Relaxed structures from a DFT study of interstitial B in Si2ON2 (Cmc21)

They can include metastable forms and reference structures, such as a clean host or a free molecule. Learned potentials proposed many of the starting structures, and made any amorphous part.

A periodic cell (BN32O16Si32, charge +3), relaxed in DD-RSH-CAM:
81
Lattice="8.8846 -5.5009 0 -8.8846 -5.5009 0 0 -5.5009 -9.712" pbc="T T T"
Si 1.533 -10.185 -9.687
Si -7.195 -10.104 -9.655
Si 2.751 -7.434 -9.694
O -4.532 -12.874 -9.463
O 4.52 -12.637 -9.481
O -0.043 -10.159 -9.447
O -0.064 -15.04 -9.269
N -2.248 -11.602 -8.977
N 2.552 -14.378 -8.893
N -2.203 -14.302 -8.856
N 6.966 -11.667 -8.936
N -6.95 -11.613 -8.918
N 2.144 -11.635 -8.917
N -2.387 -8.899 -8.94
N 2.273 -8.868 -8.896
B -0.744 -13.972 -8.562
O -0.391 -12.952 -7.806
Si -1.782 -11.927 -7.378
Si 2.158 -11.74 -7.279
O 4.391 -9.402 -7.284
Si -2.767 -9.105 -7.288
Si 2.817 -8.99 -7.29
Si -5.901 -9.1 -7.232
Si 5.943 -9.095 -7.191
Si -1.554 -6.325 -7.244
Si 1.588 -6.27 -7.229
O -4.339 -9.401 -7.06
O 0.018 -6.519 -7.032
N -1.839 -10.416 -6.568
N -6.873 -10.284 -6.483
N 2.03 -10.309 -6.47
N 6.879 -10.327 -6.503
N -6.28 -7.581 -6.45
N -2.413 -7.608 -6.512
N 6.246 -7.581 -6.479
N 2.484 -7.534 -6.484
Si -1.537 -10.235 -4.866
Si 1.601 -10.181 -4.792
Si -2.815 -7.455 -4.847
Si 2.838 -7.394 -4.8
Si 5.951 -7.429 -4.793
Si -1.577 -4.673 -4.826
Si 1.564 -4.646 -4.82
Si -5.951 -7.431 -4.744
O -0.011 -4.349 -4.671
O 0.027 -9.961 -4.647
O -4.381 -7.172 -4.591
O 4.4 -7.13 -4.541
N -1.97 -11.703 -4.088
N -2.441 -8.972 -4.114
N 2.45 -8.901 -4.057
N 6.365 -8.942 -4.088
N -1.928 -6.191 -4.097
N 1.927 -6.149 -4.061
N 2.027 -11.659 -4.036
N -6.418 -8.913 -4.044
Si -2.893 -9.082 -2.468
Si 2.857 -9.046 -2.403
Si -7.323 -6.299 -2.39
Si -1.566 -6.324 -2.434
Si 1.55 -6.304 -2.398
Si 7.309 -6.349 -2.436
Si -2.897 -3.587 -2.423
Si 2.852 -3.572 -2.386
O -0.008 -12.052 -2.186
O -4.452 -9.349 -2.193
O 4.417 -9.345 -2.164
O -0.011 -6.621 -2.149
N -1.982 -10.326 -1.658
N -2.503 -7.586 -1.686
N 6.43 -7.592 -1.664
N -1.987 -4.834 -1.678
N 1.915 -10.276 -1.608
N -6.451 -7.564 -1.638
N 2.473 -7.551 -1.636
N 1.947 -4.813 -1.622
Si -2.99 -7.359 -0.084
Si 2.969 -7.416 -0.022
Si -1.617 -4.692 -0.023
Si 7.253 -4.739 -0.036
Si -2.809 -1.945 -0.005

A periodic cell (BN32O16Si32, charge +2, net moment 1 μB), relaxed in DD-RSH-CAM:
81
Lattice="8.8846 -5.5009 0 -8.8846 -5.5009 0 0 -5.5009 -9.712" pbc="T T T"
Si -7.309 -10.174 -9.698
Si 7.304 -10.177 -9.685
Si -2.876 -7.444 -9.684
Si 2.859 -7.432 -9.696
O -0.005 -15.423 -9.534
O -4.451 -12.667 -9.542
O 4.444 -12.664 -9.517
O 0 -9.918 -9.526
N -2.476 -14.427 -8.954
N 2.462 -14.418 -8.954
N -6.905 -11.668 -8.95
N -1.991 -11.677 -8.957
N 1.992 -11.666 -8.953
N 6.92 -11.687 -8.955
N -2.459 -8.936 -8.957
N 2.457 -8.921 -8.942
Si -1.569 -11.846 -7.318
Si 1.581 -11.83 -7.306
Si -6.014 -9.068 -7.296
Si -2.875 -9.065 -7.31
Si 2.874 -9.057 -7.293
Si 6.013 -9.094 -7.298
Si -1.548 -6.329 -7.293
Si 1.59 -6.31 -7.285
O 0.003 -12.083 -7.118
O -4.438 -9.33 -7.079
O 4.441 -9.345 -7.062
O 0.019 -6.588 -7.075
N -2.455 -13.095 -6.532
N 2.474 -13.071 -6.526
N -6.894 -10.319 -6.525
N -1.987 -10.339 -6.539
N 1.971 -10.32 -6.53
N 6.908 -10.341 -6.532
N -2.419 -7.6 -6.531
N 2.486 -7.565 -6.523
Si -1.662 -10.158 -4.916
Si 1.718 -10.22 -4.875
Si -5.953 -7.476 -4.886
Si 5.992 -7.52 -4.9
Si -2.815 -7.423 -4.882
Si 2.863 -7.403 -4.865
Si -1.552 -4.699 -4.877
Si 1.579 -4.673 -4.868
O -4.385 -7.246 -4.673
O 0.008 -4.407 -4.657
O -0.002 -10.448 -4.599
O 4.457 -7.166 -4.617
B -0.296 -11.871 -4.146
N -1.895 -11.73 -4.111
N 2.175 -11.653 -4.076
N -6.425 -8.918 -4.093
N -2.383 -8.919 -4.079
N 2.395 -8.893 -4.09
N 6.432 -8.949 -4.097
N -1.953 -6.182 -4.097
N 1.994 -6.157 -4.092
O -0.02 -12.017 -2.712
Si -2.861 -9.034 -2.419
Si 2.847 -9.044 -2.425
Si -7.153 -6.3 -2.448
Si -1.557 -6.317 -2.432
Si 1.582 -6.306 -2.432
Si 7.17 -6.308 -2.357
Si -2.881 -3.608 -2.443
Si 2.865 -3.581 -2.439
O -4.431 -9.311 -2.267
O 4.423 -9.331 -2.267
O 0.012 -6.575 -2.223
N -1.999 -10.325 -1.651
N 1.962 -10.322 -1.665
N -2.443 -7.573 -1.663
N 2.461 -7.567 -1.665
N -1.989 -4.833 -1.67
N 1.997 -4.824 -1.662
N -6.463 -7.595 -1.647
N 6.425 -7.606 -1.648
Si -2.875 -7.428 -0.007
Si 2.866 -7.424 -0.004
Si -1.571 -4.69 -0.012
Si 1.578 -4.678 -0.004

A periodic cell (BN32O16Si32, charge +1), relaxed in DD-RSH-CAM:
81
Lattice="8.8846 -5.5009 0 -8.8846 -5.5009 0 0 -5.5009 -9.712" pbc="T T T"
Si 2.804 -12.877 -9.679
Si 7.306 -10.254 -9.701
Si -7.314 -10.185 -9.705
Si 1.513 -10.148 -9.676
Si 2.873 -7.44 -9.664
O -0.013 -15.507 -9.49
O 4.397 -12.61 -9.523
O -0.071 -9.863 -9.482
O -4.433 -12.723 -9.44
N -2.652 -8.971 -9.189
N -1.937 -11.756 -9.063
N 6.891 -11.773 -8.954
N -2.472 -14.5 -8.948
N 2.34 -14.363 -8.935
N -6.859 -11.651 -8.911
N 1.93 -11.625 -8.883
N 2.407 -8.909 -8.885
Si -3.155 -9.131 -7.614
Si -1.607 -11.877 -7.399
Si 6.006 -9.141 -7.289
Si -6.222 -9.017 -7.279
Si -1.517 -6.423 -7.323
Si 1.613 -6.328 -7.259
Si 1.526 -11.743 -7.217
Si 2.863 -9.052 -7.235
O 4.434 -9.379 -7.061
O -4.631 -9.23 -7.146
O 0.037 -6.689 -7.088
O -0.059 -11.931 -7.028
N -2.166 -10.309 -6.953
N -2.427 -13.123 -6.563
N 2.322 -13.055 -6.466
N -6.981 -10.318 -6.492
N -2.25 -7.933 -6.537
N 2.537 -7.54 -6.475
N -2.017 -4.964 -6.539
N 1.954 -10.273 -6.415
B -1.509 -9.306 -6.259
Si 6.12 -7.388 -4.884
O -4.404 -7.317 -4.853
Si -1.601 -4.743 -4.874
Si -2.839 -7.56 -4.827
Si -6.014 -7.473 -4.845
Si 2.99 -7.376 -4.821
Si 1.553 -4.7 -4.817
Si 1.768 -10.158 -4.709
O 4.561 -7.027 -4.661
O -0.032 -4.487 -4.633
Si -1.212 -10.041 -4.533
N -1.784 -11.653 -4.145
O 0.3 -9.905 -4.058
N -6.456 -8.933 -4.052
N 2.685 -8.886 -4.056
N 6.423 -8.937 -4.148
N -2.003 -6.25 -4.131
N 2.023 -6.171 -4.058
N 2.164 -11.674 -4.014
N -2.423 -8.961 -3.956
Si -1.586 -6.393 -2.458
Si 7.395 -6.341 -2.453
Si -2.837 -3.585 -2.479
Si 2.934 -9.036 -2.367
Si -7.234 -6.314 -2.383
Si 1.56 -6.329 -2.412
Si 2.832 -3.589 -2.384
Si -2.914 -9.131 -2.349
O -0.012 -6.658 -2.264
O 0.073 -12.106 -2.186
O -4.483 -9.412 -2.18
O 4.498 -9.316 -2.133
N 6.442 -7.57 -1.756
N -1.949 -4.866 -1.754
N -2.504 -7.618 -1.662
N -1.978 -10.387 -1.646
N 2.041 -10.314 -1.629
N -6.391 -7.591 -1.611
N 2.456 -7.556 -1.628
N 1.911 -4.825 -1.626
Si -1.61 -4.726 -0.091
Si -2.935 -1.915 -0.132
Si -2.878 -7.504 -0.014

A periodic cell (BN32O16Si32, net moment 1 μB), relaxed in DD-RSH-CAM:
81
Lattice="8.8846 -5.5009 0 -8.8846 -5.5009 0 0 -5.5009 -9.712" pbc="T T T"
Si -2.864 -12.98 -9.678
Si 2.857 -12.979 -9.675
Si -7.308 -10.233 -9.695
Si -1.571 -10.225 -9.67
Si 1.564 -10.227 -9.672
Si 7.3 -10.23 -9.692
Si -2.873 -7.478 -9.685
Si 2.865 -7.476 -9.684
O -0.004 -15.495 -9.525
O -4.442 -12.724 -9.481
O 4.435 -12.724 -9.48
O -0.003 -9.947 -9.433
N -2.43 -14.463 -8.913
N 2.422 -14.465 -8.916
N -6.886 -11.714 -8.916
N -1.981 -11.722 -8.917
N 1.973 -11.721 -8.915
N 6.878 -11.714 -8.919
N -2.476 -8.972 -8.916
N 2.468 -8.972 -8.92
Si -1.59 -11.849 -7.253
Si -6.076 -9.12 -7.256
Si -2.925 -9.101 -7.268
Si 2.918 -9.1 -7.272
Si 6.069 -9.121 -7.253
Si -1.58 -6.38 -7.26
Si 1.573 -6.383 -7.258
Si 1.584 -11.85 -7.25
O -4.498 -9.341 -7.073
O 4.491 -9.339 -7.072
O -0.004 -6.638 -7.126
O -0.003 -11.984 -7.03
N -2.385 -13.15 -6.477
N 2.379 -13.152 -6.476
N -2.127 -10.403 -6.49
N 2.121 -10.402 -6.491
N -2.489 -7.624 -6.492
N 2.482 -7.626 -6.489
N -1.966 -4.891 -6.477
N 1.959 -4.89 -6.48
Si -1.819 -10.214 -4.82
Si 1.811 -10.217 -4.821
O -0.003 -8.145 -4.791
Si -6.053 -7.498 -4.831
Si -2.932 -7.463 -4.834
Si 2.924 -7.461 -4.832
Si 6.045 -7.499 -4.832
Si -1.583 -4.756 -4.811
Si 1.575 -4.757 -4.814
B -0.003 -9.377 -4.712
O -4.498 -7.139 -4.683
O 4.491 -7.137 -4.686
O -0.003 -4.515 -4.589
N -1.995 -11.728 -4.053
N 2.716 -8.989 -4.051
N 1.985 -11.729 -4.05
N -6.434 -8.982 -4.048
N -2.723 -8.988 -4.046
N 6.425 -8.981 -4.046
N -2.046 -6.225 -4.04
N 2.037 -6.223 -4.037
Si -2.956 -9.108 -2.36
Si 2.949 -9.107 -2.364
Si -1.576 -6.38 -2.4
Si 1.57 -6.382 -2.397
Si -7.307 -6.344 -2.393
Si 7.3 -6.344 -2.396
Si -2.823 -3.618 -2.372
Si 2.816 -3.618 -2.374
O -0.004 -12.066 -2.211
O -0.004 -6.66 -2.197
O 4.503 -9.381 -2.069
O 4.373 -3.88 -2.069
N -2.017 -10.361 -1.64
N 2.011 -10.359 -1.642
N -6.461 -7.619 -1.623
N -2.48 -7.622 -1.63
N 2.474 -7.624 -1.627
N 6.454 -7.618 -1.624
N -1.935 -4.878 -1.624
N 1.929 -4.878 -1.627

A periodic cell (BN32O16Si32, charge -1), relaxed in DD-RSH-CAM:
81
Lattice="8.8846 -5.5009 0 -8.8846 -5.5009 0 0 -5.5009 -9.712" pbc="T T T"
O -0.007 -15.401 -9.559
O -4.494 -12.718 -9.566
O 4.48 -12.718 -9.567
O -0.007 -10.033 -9.528
N -2.469 -14.41 -8.965
N 2.455 -14.408 -8.966
N -6.921 -11.655 -8.963
N 6.907 -11.656 -8.962
N -2.121 -11.642 -8.975
N 2.108 -11.64 -8.976
N -2.396 -8.896 -8.964
N 2.381 -8.894 -8.964
Si -1.753 -11.864 -7.291
Si 1.738 -11.862 -7.292
Si -5.971 -9.075 -7.309
Si -2.86 -9.064 -7.319
Si 2.844 -9.063 -7.319
Si 5.955 -9.076 -7.309
Si -1.592 -6.299 -7.292
Si 1.577 -6.298 -7.293
O -4.412 -9.454 -7.206
O 4.396 -9.454 -7.207
O -0.007 -6.565 -7.088
B -0.007 -12.593 -6.798
N -6.101 -7.544 -6.562
N 6.086 -7.547 -6.56
N -6.899 -10.309 -6.533
N -2.018 -10.315 -6.536
N 2.003 -10.313 -6.537
N 6.883 -10.31 -6.533
N -2.497 -7.564 -6.538
N 2.483 -7.562 -6.538
O -0.003 -13.578 -5.983
Si -1.59 -10.203 -4.894
Si 1.576 -10.202 -4.894
Si -5.967 -7.443 -4.871
Si -2.856 -7.431 -4.857
Si 2.841 -7.43 -4.858
Si 5.952 -7.444 -4.869
Si -1.563 -4.656 -4.878
Si 1.546 -4.655 -4.878
O -0.007 -9.979 -4.693
O -4.41 -7.199 -4.532
O 4.395 -7.197 -4.532
O -0.008 -4.601 -4.526
N -2.037 -11.674 -4.12
N 2.023 -11.673 -4.12
N -6.429 -8.92 -4.111
N -2.432 -8.927 -4.107
N 2.418 -8.925 -4.108
N 6.413 -8.922 -4.111
N -1.998 -6.163 -4.112
N 1.982 -6.162 -4.113
Si -2.873 -9.066 -2.458
Si 2.857 -9.065 -2.458
Si -7.309 -6.31 -2.474
Si -1.582 -6.314 -2.46
Si 1.566 -6.313 -2.461
Si 7.294 -6.311 -2.473
Si -2.866 -3.567 -2.455
Si 2.85 -3.567 -2.456
O -0.007 -12.043 -2.291
O -4.453 -9.322 -2.253
O 4.437 -9.321 -2.252
O -0.008 -6.597 -2.238
N -2.002 -10.329 -1.682
N 1.986 -10.328 -1.682
N -6.465 -7.579 -1.69
N -2.473 -7.575 -1.691
N 2.457 -7.573 -1.692
N 6.451 -7.581 -1.689
N -1.985 -4.824 -1.687
N 1.969 -4.823 -1.688
Si -2.911 -7.432 -0.038
Si 2.897 -7.431 -0.039
Si -7.313 -4.661 -0.022
Si -1.595 -4.702 -0.019
Si 1.58 -4.701 -0.019
Si 7.298 -4.663 -0.022
Si -2.825 -1.929 -0.029
Si 2.811 -1.928 -0.03

A periodic cell (BN32O16Si32, charge -2, net moment 1 μB), relaxed in DD-RSH-CAM:
81
Lattice="8.8846 -5.5009 0 -8.8846 -5.5009 0 0 -5.5009 -9.712" pbc="T T T"
Si 1.593 -10.3 -9.677
Si -1.575 -10.188 -9.697
Si 7.274 -10.068 -9.66
O -4.497 -12.601 -9.615
O 4.486 -12.551 -9.61
O 0.009 -9.978 -9.501
B 0.112 -14.894 -9.159
N 1.901 -11.858 -9.029
N -6.891 -11.772 -8.981
N 6.907 -11.65 -8.962
N -6.026 -9.041 -9.004
N 2.509 -9.029 -8.963
N -2.041 -11.662 -8.929
N -2.454 -8.903 -8.945
N 6.177 -8.914 -8.949
O 0.261 -13.814 -8.244
Si 1.137 -12.582 -7.642
Si -1.656 -11.784 -7.257
Si -5.931 -9.154 -7.303
Si -2.834 -9.02 -7.268
Si 5.945 -9.047 -7.274
Si 1.595 -6.367 -7.328
Si -1.547 -6.265 -7.317
Si 2.818 -9.166 -7.247
O 0.011 -6.582 -7.072
O 4.412 -9.34 -6.982
O -0.097 -11.865 -6.916
O -4.378 -9.297 -6.945
N 2.34 -13.227 -6.575
N -2.52 -13.053 -6.508
N -6.823 -10.412 -6.548
N 1.98 -10.357 -6.527
N -2.023 -10.292 -6.493
N 6.89 -10.294 -6.533
N 2.466 -7.604 -6.543
N -2.426 -7.529 -6.528
Si 1.568 -10.245 -4.955
Si -6.092 -7.466 -4.946
Si 2.853 -7.504 -4.883
Si -2.9 -7.414 -4.882
Si -1.572 -4.679 -4.883
Si 1.603 -4.747 -4.902
Si -1.572 -10.161 -4.847
Si 6.008 -7.421 -4.842
O -4.494 -7.198 -4.765
O 0.018 -4.484 -4.717
O -0.006 -9.927 -4.62
O 4.429 -7.213 -4.622
N 1.938 -11.741 -4.125
N -2.011 -11.649 -4.077
N -6.435 -8.975 -4.126
N 2.454 -8.985 -4.109
N -2.465 -8.891 -4.089
N 6.49 -8.901 -4.09
N -2.032 -6.151 -4.089
N 1.983 -6.229 -4.108
Si 2.906 -9.135 -2.481
Si -7.291 -6.352 -2.456
Si 2.83 -3.625 -2.458
Si -2.883 -9.062 -2.428
Si 1.591 -6.387 -2.442
Si -1.579 -6.328 -2.436
Si 7.308 -6.276 -2.415
Si -2.812 -3.562 -2.436
O -4.464 -9.323 -2.264
O 4.501 -9.327 -2.281
O -0.003 -6.617 -2.273
O 0.002 -12.016 -2.224
N 2.133 -10.429 -1.687
N -6.496 -7.667 -1.682
N 2.495 -7.651 -1.707
N -2.478 -7.565 -1.662
N 6.482 -7.584 -1.664
N 1.995 -4.905 -1.659
N -1.95 -4.829 -1.657
N -2.035 -10.32 -1.645
Si 2.95 -7.503 -0.055
Si -2.932 -7.417 -0.005
Si -7.142 -4.7 -0.001
Si 2.841 -2.027 -0.028
Si -2.835 -1.897 -0.015

A periodic cell (BN32O16Si32, charge -3), relaxed in DD-RSH-CAM:
81
Lattice="8.8846 -5.5009 0 -8.8846 -5.5009 0 0 -5.5009 -9.712" pbc="T T T"
O -4.497 -12.597 -9.652
Si -1.581 -10.167 -9.71
Si -2.811 -7.386 -9.699
O 4.489 -12.559 -9.561
Si -7.211 -10.264 -9.634
Si 1.589 -10.32 -9.65
O 0.011 -9.979 -9.511
N 7.005 -11.617 -9.091
N -2.699 -14.394 -8.999
N 1.875 -11.887 -9.007
N -2.038 -11.649 -8.951
N -6.119 -9.047 -8.992
N -2.451 -8.899 -8.963
N -6.847 -11.817 -8.933
N 2.529 -9.061 -8.938
B 0.016 -15.157 -8.827
O 0.207 -13.87 -8.199
Si -0.959 -5.631 -7.711
Si 1.094 -12.66 -7.642
Si -1.666 -11.747 -7.271
Si -5.924 -9.177 -7.285
Si -2.836 -8.954 -7.255
Si 5.98 -9.023 -7.308
Si 1.666 -6.413 -7.275
Si 2.865 -9.199 -7.22
O -0.098 -11.847 -6.951
O -4.382 -9.408 -7.035
O 4.461 -9.376 -7.001
O 0.088 -6.655 -7.012
N 2.327 -13.255 -6.555
N 6.978 -10.207 -6.577
N -2.554 -13.011 -6.539
N -6.789 -10.442 -6.509
N 2.023 -10.368 -6.48
N -2.017 -10.271 -6.512
N 2.54 -7.64 -6.505
N -2.53 -7.515 -6.549
Si -2.929 -7.406 -4.971
Si 1.555 -10.247 -4.928
Si -1.59 -10.135 -4.871
Si -6.111 -7.464 -4.921
Si 6.017 -7.426 -4.862
Si 1.606 -4.767 -4.88
Si -1.576 -4.706 -4.918
Si 2.872 -7.529 -4.838
O -4.535 -7.193 -4.693
O 0.02 -4.529 -4.704
O -0.019 -9.916 -4.621
O 4.443 -7.243 -4.578
N 1.902 -11.745 -4.09
N -2.012 -11.648 -4.108
N -6.47 -8.978 -4.099
N 2.431 -8.995 -4.06
N -2.494 -8.879 -4.118
N 6.492 -8.909 -4.111
N 2.006 -6.243 -4.078
N -2.063 -6.146 -4.108
Si -2.917 -9.019 -2.487
Si -1.592 -6.31 -2.473
Si -2.834 -3.559 -2.453
Si 2.88 -9.157 -2.433
Si -7.341 -6.357 -2.425
Si 1.588 -6.398 -2.421
Si 7.262 -6.273 -2.439
Si 2.802 -3.624 -2.441
O 4.479 -9.371 -2.276
O -4.492 -9.284 -2.256
O -0.011 -6.617 -2.281
O -0.047 -12.027 -2.211
N -2.061 -10.277 -1.74
N -6.541 -7.675 -1.653
N 2.489 -7.661 -1.674
N 6.419 -7.568 -1.683
N -2.477 -7.549 -1.683
N -1.948 -4.813 -1.676
N 2.05 -10.423 -1.632
N 1.999 -4.92 -1.632
Si -1.622 -10.035 -0.077
Si 2.951 -7.51 -0.022
Si -2.928 -7.391 -0.031
Si 2.85 -2.059 -0.014

A periodic cell (BN32O16Si32, charge -2, atomic moments summing to 0.4 μB), relaxed in r2SCAN:
81
Lattice="8.8846 -5.5009 0 -8.8846 -5.5009 0 0 -5.5009 -9.712" pbc="T T T"
Si -2.933 -12.902 -9.709
Si 1.602 -10.29 -9.7
Si -1.566 -10.17 -9.691
Si 7.31 -10.041 -9.655
O -4.499 -12.521 -9.575
O 4.478 -12.482 -9.576
O 0.022 -9.91 -9.472
B 0.122 -14.832 -9.14
N -6.945 -11.783 -9.005
N 1.893 -11.846 -9.043
N 6.948 -11.644 -8.975
N -5.995 -9.06 -9.028
N 2.55 -9.038 -8.987
N -2.484 -8.898 -8.953
N 6.144 -8.923 -8.963
N -2.002 -11.664 -8.93
O 0.285 -13.761 -8.214
Si 1.165 -12.482 -7.58
Si -5.937 -9.159 -7.316
Si 2.817 -9.211 -7.271
Si 5.933 -9.055 -7.277
Si -2.851 -9.015 -7.27
Si 1.583 -6.391 -7.34
Si -1.552 -6.266 -7.317
Si -1.663 -11.783 -7.243
O 0.002 -6.637 -7.034
O -4.387 -9.351 -6.908
O 4.407 -9.431 -6.943
O -0.123 -11.891 -6.787
N 2.381 -13.214 -6.58
N -6.841 -10.423 -6.571
N 1.932 -10.428 -6.589
N 2.474 -7.64 -6.569
N -2.577 -13.041 -6.521
N -2.013 -10.272 -6.5
N 6.918 -10.277 -6.544
N -2.469 -7.51 -6.537
Si 1.557 -10.271 -4.981
Si -1.572 -10.146 -4.851
Si -6.076 -7.476 -4.943
Si 2.843 -7.517 -4.901
Si -2.895 -7.396 -4.876
Si 1.612 -4.751 -4.915
Si -1.562 -4.661 -4.885
Si 5.994 -7.408 -4.84
O -4.49 -7.138 -4.709
O 0.031 -4.419 -4.692
O 0 -9.876 -4.601
O 4.411 -7.167 -4.593
N 2.485 -9.024 -4.15
N 1.908 -11.764 -4.144
N -2.002 -11.643 -4.087
N -6.386 -9 -4.141
N -2.475 -8.882 -4.093
N 6.47 -8.898 -4.1
N 1.944 -6.256 -4.132
N -1.999 -6.144 -4.095
Si 2.902 -9.16 -2.5
Si -7.298 -6.374 -2.466
Si 1.588 -6.406 -2.454
Si 2.851 -3.644 -2.465
Si -2.866 -9.063 -2.425
Si -1.577 -6.325 -2.431
Si 7.307 -6.282 -2.419
Si -2.816 -3.565 -2.438
O 4.499 -9.404 -2.268
O -0.004 -12.107 -2.209
O -4.445 -9.395 -2.23
O -0.005 -6.676 -2.238
N 2.085 -10.428 -1.705
N -1.975 -10.302 -1.653
N -6.452 -7.666 -1.703
N 2.521 -7.658 -1.729
N 6.436 -7.569 -1.674
N -2.507 -7.549 -1.665
N 1.974 -4.907 -1.685
N -1.922 -4.813 -1.659
Si 2.947 -7.5 -0.059
Si -7.171 -4.686 -0.009
Si 2.847 -2.015 -0.037
Si -2.842 -1.875 -0.014

A periodic cell (BN32O16Si32, charge -1), relaxed in HSE06:
81
Lattice="8.8846 -5.5009 0 -8.8846 -5.5009 0 0 -5.5009 -9.712" pbc="T T T"
O 0.007 -15.392 -9.544
O -4.429 -12.622 -9.505
O 4.447 -12.621 -9.503
O 0.007 -9.843 -9.498
N -2.453 -14.434 -8.988
N 2.464 -14.427 -8.985
N -6.909 -11.678 -8.981
N -1.942 -11.688 -8.986
N 1.962 -11.681 -8.985
N 6.929 -11.684 -8.982
N -2.481 -8.938 -8.99
N 2.494 -8.929 -8.985
Si -1.576 -11.818 -7.31
Si 1.59 -11.811 -7.31
Si -6.051 -9.082 -7.317
Si -2.895 -9.084 -7.328
Si 2.908 -9.079 -7.324
Si 6.064 -9.087 -7.32
Si -1.568 -6.349 -7.311
Si 1.582 -6.342 -7.311
O 0.007 -12.062 -7.074
O -4.475 -9.363 -7.109
O 4.487 -9.365 -7.107
O 0.008 -6.668 -7.099
N 2.44 -13.097 -6.55
N -2.057 -10.356 -6.562
N 2.066 -10.35 -6.559
N -2.482 -7.592 -6.55
N 2.498 -7.584 -6.551
N -2.425 -13.105 -6.55
N -6.939 -10.338 -6.544
N 6.95 -10.344 -6.546
Si -1.713 -10.135 -4.87
Si 1.726 -10.126 -4.865
Si -6.014 -7.426 -4.893
Si -2.915 -7.423 -4.883
Si 2.931 -7.417 -4.883
Si 6.03 -7.429 -4.893
Si -1.573 -4.697 -4.867
Si 1.586 -4.689 -4.865
O -4.467 -6.977 -4.734
O 4.484 -6.974 -4.735
O 0.006 -4.363 -4.626
B 0.004 -9.367 -4.349
N -1.955 -11.699 -4.128
N 1.975 -11.693 -4.128
N -2.804 -8.97 -4.149
N 2.817 -8.961 -4.145
N -6.355 -8.942 -4.123
N 6.366 -8.949 -4.128
N -1.946 -6.206 -4.117
N 1.964 -6.199 -4.118
O -0.006 -8.367 -3.54
Si -1.533 -6.36 -2.45
Si -7.299 -6.311 -2.471
Si 7.315 -6.318 -2.471
Si -2.919 -9.072 -2.449
Si 2.935 -9.067 -2.446
Si 1.554 -6.351 -2.45
Si -2.854 -3.583 -2.439
Si 2.869 -3.578 -2.436
O 0.009 -12.099 -2.219
O -4.468 -9.371 -2.072
O 4.483 -9.373 -2.071
O 0.011 -6.432 -1.994
N -1.989 -10.329 -1.712
N 2 -10.322 -1.71
N -6.414 -7.568 -1.696
N -2.479 -7.581 -1.7
N 2.499 -7.573 -1.699
N 6.432 -7.576 -1.694
N -1.964 -4.835 -1.702
N 1.978 -4.83 -1.698
Si 7.313 -4.686 -0.052
Si -2.852 -7.43 -0.035
Si 2.87 -7.426 -0.032
Si -7.299 -4.681 -0.05
Si -1.561 -4.686 -0.044
Si 1.576 -4.677 -0.04
Si -2.862 -1.932 -0.033
Si 2.88 -1.927 -0.035

A periodic cell (BN32O16Si32, charge -2, atomic moments summing to 0.4 μB), relaxed in r2SCAN:
81
Lattice="8.8846 -5.5009 0 -8.8846 -5.5009 0 0 -5.5009 -9.712" pbc="T T T"
Si 1.595 -10.286 -9.68
Si -1.564 -10.173 -9.7
Si 7.295 -10.061 -9.673
O -4.491 -12.521 -9.57
O 4.477 -12.479 -9.567
O 0.017 -9.892 -9.46
B 0.109 -14.853 -9.17
N 1.866 -11.859 -9.042
N -6.933 -11.775 -8.997
N 6.947 -11.655 -8.979
N -6.008 -9.049 -9.015
N 2.561 -9.035 -8.981
N -2.499 -8.91 -8.964
N 6.152 -8.929 -8.968
N -1.988 -11.67 -8.939
O 0.228 -13.808 -8.203
Si 1.139 -12.562 -7.614
Si -1.656 -11.786 -7.252
Si -5.935 -9.163 -7.307
Si 2.834 -9.186 -7.259
Si 5.952 -9.061 -7.283
Si -2.849 -9.022 -7.276
Si 1.593 -6.385 -7.333
Si -1.544 -6.278 -7.322
O 0.01 -6.655 -7.04
O -4.386 -9.358 -6.902
O 4.425 -9.424 -6.942
O -0.1 -11.886 -6.823
N 2.368 -13.215 -6.583
N -6.857 -10.41 -6.565
N 1.938 -10.361 -6.563
N 6.934 -10.287 -6.551
N 2.515 -7.605 -6.566
N -2.558 -13.048 -6.524
N -2.003 -10.276 -6.509
N -2.47 -7.517 -6.542
Si 1.561 -10.242 -4.971
Si -1.568 -10.15 -4.855
Si -6.095 -7.46 -4.945
Si 2.858 -7.5 -4.891
Si -2.907 -7.402 -4.882
Si -1.563 -4.671 -4.889
Si 1.608 -4.742 -4.908
Si 6.005 -7.414 -4.846
O -4.501 -7.128 -4.73
O 0.026 -4.423 -4.678
O -0.003 -9.857 -4.585
O 4.428 -7.152 -4.584
N -1.976 -11.657 -4.096
N 1.897 -11.748 -4.139
N -6.398 -8.985 -4.135
N 2.491 -9.001 -4.133
N -2.498 -8.897 -4.106
N 6.461 -8.91 -4.106
N -2.001 -6.155 -4.102
N 1.953 -6.24 -4.122
Si 2.907 -9.148 -2.489
Si -7.296 -6.364 -2.459
Si 2.838 -3.639 -2.459
Si -2.881 -9.068 -2.435
Si 1.589 -6.402 -2.446
Si -1.577 -6.338 -2.439
Si 7.308 -6.287 -2.422
Si -2.815 -3.573 -2.442
O 4.501 -9.407 -2.253
O -0.003 -12.095 -2.186
O -4.458 -9.396 -2.228
O -0.004 -6.69 -2.247
N 2.093 -10.421 -1.701
N -1.996 -10.311 -1.664
N -6.45 -7.659 -1.698
N -2.512 -7.556 -1.671
N 2.528 -7.647 -1.72
N 6.434 -7.576 -1.681
N 1.96 -4.901 -1.673
N -1.911 -4.821 -1.67
Si 2.946 -7.493 -0.053
Si -2.926 -7.407 -0.001
Si -7.165 -4.688 -0.01
Si 2.853 -2.011 -0.032
Si -2.845 -1.883 -0.019
